Relaxed structures: Sc2HfInC

A uniaxial stress strained Sc2HfInC along [110]. Positive strain is tensile. The atoms and the rest of the lattice relaxed, so that the only stress is the imposed one.

Sc2HfInC (P4/mmm), relaxed in HISS+SOC (our DFT code):
{"group": "P4/mmm", "cell": {"a": 4.507, "c": 4.506}, "sites": [["C", "1b", 0, 0, 0.5], ["Hf", "1a", 0, 0, 0], ["In", "1c", 0.5, 0.5, 0], ["Sc", "2e", 0, 0.5, 0.5]]}

Sc2HfInC (P4/mmm), relaxed in vdW-DF-cx (SIESTA):
{"group": "P4/mmm", "cell": {"a": 4.497, "c": 4.503}, "sites": [["C", "1b", 0, 0, 0.5], ["Hf", "1a", 0, 0, 0], ["In", "1c", 0.5, 0.5, 0], ["Sc", "2e", 0, 0.5, 0.5]]}

Sc2HfInC (P4/mmm), +0.5% uniaxial strain along [110], relaxed in r2SCAN (our DFT code):
{"group": "Cmmm", "cell": {"a": 6.39, "b": 6.429, "c": 4.509}, "sites": [["C", "2d", 0, 0, 0.5], ["Hf", "2a", 0, 0, 0], ["In", "2b", 0, 0.5, 0], ["Sc", "4f", 0.25, 0.25, 0.5]]}

Sc2HfInC (P4/mmm), +0.5% uniaxial strain along [110], relaxed in PBEsol (our DFT code):
{"group": "Cmmm", "cell": {"a": 6.329, "b": 6.369, "c": 4.48}, "sites": [["C", "2d", 0, 0, 0.5], ["Hf", "2a", 0, 0, 0], ["In", "2b", 0, 0.5, 0], ["Sc", "4f", 0.25, 0.25, 0.5]]}

Sc2HfInC (P4/mmm), +0.5% uniaxial strain along [110], relaxed in HSE06 (our DFT code):
{"group": "Cmmm", "cell": {"a": 6.381, "b": 6.419, "c": 4.516}, "sites": [["C", "2d", 0, 0, 0.5], ["Hf", "2a", 0, 0, 0], ["In", "2b", 0, 0.5, 0], ["Sc", "4f", 0.25, 0.25, 0.5]]}

Sc2HfInC (P4/mmm), +0.5% uniaxial strain along [110], relaxed in HISS+SOC (our DFT code):
{"group": "Cmmm", "cell": {"a": 6.367, "b": 6.405, "c": 4.503}, "sites": [["C", "2d", 0, 0, 0.5], ["Hf", "2a", 0, 0, 0], ["In", "2b", 0, 0.5, 0], ["Sc", "4f", 0.25, 0.25, 0.5]]}

Sc2HfInC (P4/mmm), +0.5% uniaxial strain along [110], relaxed in vdW-DF-cx (SIESTA):
{"group": "Cmmm", "cell": {"a": 6.353, "b": 6.392, "c": 4.501}, "sites": [["C", "2d", 0, 0, 0.5], ["Hf", "2a", 0, 0, 0], ["In", "2b", 0, 0.5, 0], ["Sc", "4f", 0.25, 0.25, 0.5]]}

Sc2HfInC (P4/mmm), +1% uniaxial strain along [110], relaxed in r2SCAN (our DFT code):
{"group": "Cmmm", "cell": {"a": 6.383, "b": 6.461, "c": 4.506}, "sites": [["C", "2d", 0, 0, 0.5], ["Hf", "2a", 0, 0, 0], ["In", "2b", 0, 0.5, 0], ["Sc", "4f", 0.25, 0.25, 0.5]]}

Sc2HfInC (P4/mmm), +1% uniaxial strain along [110], relaxed in PBEsol (our DFT code):
{"group": "Cmmm", "cell": {"a": 6.322, "b": 6.4, "c": 4.478}, "sites": [["C", "2d", 0, 0, 0.5], ["Hf", "2a", 0, 0, 0], ["In", "2b", 0, 0.5, 0], ["Sc", "4f", 0.25, 0.25, 0.5]]}

Sc2HfInC (P4/mmm), +1% uniaxial strain along [110], relaxed in HSE06 (our DFT code):
{"group": "Cmmm", "cell": {"a": 6.374, "b": 6.451, "c": 4.513}, "sites": [["C", "2d", 0, 0, 0.5], ["Hf", "2a", 0, 0, 0], ["In", "2b", 0, 0.5, 0], ["Sc", "4f", 0.25, 0.25, 0.5]]}

Sc2HfInC (P4/mmm), +1% uniaxial strain along [110], relaxed in HISS+SOC (our DFT code):
{"group": "Cmmm", "cell": {"a": 6.361, "b": 6.437, "c": 4.5}, "sites": [["C", "2d", 0, 0, 0.5], ["Hf", "2a", 0, 0, 0], ["In", "2b", 0, 0.5, 0], ["Sc", "4f", 0.25, 0.25, 0.5]]}

Sc2HfInC (P4/mmm), +1% uniaxial strain along [110], relaxed in vdW-DF-cx (SIESTA):
{"group": "Cmmm", "cell": {"a": 6.346, "b": 6.424, "c": 4.498}, "sites": [["C", "2d", 0, 0, 0.5], ["Hf", "2a", 0, 0, 0], ["In", "2b", 0, 0.5, 0], ["Sc", "4f", 0.25, 0.25, 0.5]]}

Sc2HfInC (P4/mmm), +1.5% uniaxial strain along [110], relaxed in r2SCAN (our DFT code):
{"group": "Cmmm", "cell": {"a": 6.376, "b": 6.493, "c": 4.503}, "sites": [["C", "2d", 0, 0, 0.5], ["Hf", "2a", 0, 0, 0], ["In", "2b", 0, 0.5, 0], ["Sc", "4f", 0.25, 0.25, 0.5]]}

Sc2HfInC (P4/mmm), +1.5% uniaxial strain along [110], relaxed in PBEsol (our DFT code):
{"group": "Cmmm", "cell": {"a": 6.314, "b": 6.432, "c": 4.475}, "sites": [["C", "2d", 0, 0, 0.5], ["Hf", "2a", 0, 0, 0], ["In", "2b", 0, 0.5, 0], ["Sc", "4f", 0.25, 0.25, 0.5]]}

Sc2HfInC (P4/mmm), +1.5% uniaxial strain along [110], relaxed in HSE06 (our DFT code):
{"group": "Cmmm", "cell": {"a": 6.368, "b": 6.483, "c": 4.511}, "sites": [["C", "2d", 0, 0, 0.5], ["Hf", "2a", 0, 0, 0], ["In", "2b", 0, 0.5, 0], ["Sc", "4f", 0.25, 0.25, 0.5]]}

Sc2HfInC (P4/mmm), +1.5% uniaxial strain along [110], relaxed in HISS+SOC (our DFT code):
{"group": "Cmmm", "cell": {"a": 6.355, "b": 6.469, "c": 4.497}, "sites": [["C", "2d", 0, 0, 0.5], ["Hf", "2a", 0, 0, 0], ["In", "2b", 0, 0.5, 0], ["Sc", "4f", 0.25, 0.25, 0.5]]}

Sc2HfInC (P4/mmm), +1.5% uniaxial strain along [110], relaxed in vdW-DF-cx (SIESTA):
{"group": "Cmmm", "cell": {"a": 6.338, "b": 6.455, "c": 4.495}, "sites": [["C", "2d", 0, 0, 0.5], ["Hf", "2a", 0, 0, 0], ["In", "2b", 0, 0.5, 0], ["Sc", "4f", 0.25, 0.25, 0.5]]}

Sc2HfInC (P4/mmm), +1.5% uniaxial strain along [110], other dimensions held, relaxed in r2SCAN (our DFT code):
{"group": "Cmmm", "cell": {"a": 6.397, "b": 6.493, "c": 4.511}, "sites": [["C", "2d", 0, 0, 0.5], ["Hf", "2a", 0, 0, 0], ["In", "2b", 0, 0.5, 0], ["Sc", "4f", 0.25, 0.25, 0.5]]}

Sc2HfInC (P4/mmm), +1.5% uniaxial strain along [110], other dimensions held, relaxed in PBEsol (our DFT code):
{"group": "Cmmm", "cell": {"a": 6.337, "b": 6.432, "c": 4.483}, "sites": [["C", "2d", 0, 0, 0.5], ["Hf", "2a", 0, 0, 0], ["In", "2b", 0, 0.5, 0], ["Sc", "4f", 0.25, 0.25, 0.5]]}

Sc2HfInC (P4/mmm), +1.5% uniaxial strain along [110], other dimensions held, relaxed in HSE06 (our DFT code):
{"group": "Cmmm", "cell": {"a": 6.387, "b": 6.483, "c": 4.519}, "sites": [["C", "2d", 0, 0, 0.5], ["Hf", "2a", 0, 0, 0], ["In", "2b", 0, 0.5, 0], ["Sc", "4f", 0.25, 0.25, 0.5]]}

Sc2HfInC (P4/mmm), +1.5% uniaxial strain along [110], other dimensions held, relaxed in HISS+SOC (our DFT code):
{"group": "Cmmm", "cell": {"a": 6.373, "b": 6.469, "c": 4.506}, "sites": [["C", "2d", 0, 0, 0.5], ["Hf", "2a", 0, 0, 0], ["In", "2b", 0, 0.5, 0], ["Sc", "4f", 0.25, 0.25, 0.5]]}

Sc2HfInC (P4/mmm), +1.5% uniaxial strain along [110], other dimensions held, relaxed in vdW-DF-cx (SIESTA):
{"group": "Cmmm", "cell": {"a": 6.36, "b": 6.455, "c": 4.503}, "sites": [["C", "2d", 0, 0, 0.5], ["Hf", "2a", 0, 0, 0], ["In", "2b", 0, 0.5, 0], ["Sc", "4f", 0.25, 0.25, 0.5]]}
